Relaxed structures: IrPtNiAl3

In IrPtNiAl3, every Ir atom was replaced by Co or Rh. Each began in the structure of IrPtNiAl3, and the atoms and the lattice relaxed within its symmetry.

CoPtNiAl3 (P4mm), held on the lattice of IrPtNiAl3, spin-polarized, relaxed in PBEsol:
{"group": "P4mm", "cell": {"a": 2.933, "c": 9.169}, "sites": [["Al", "1b", 0.5, 0.5, 0.1482], ["Al", "1b", 0.5, 0.5, 0.5224], ["Al", "1b", 0.5, 0.5, 0.8299], ["Co", "1a", 0, 0, 0.6737], ["Ni", "1a", 0, 0, 0.9891], ["Pt", "1a", 0, 0, 0.3368]]}
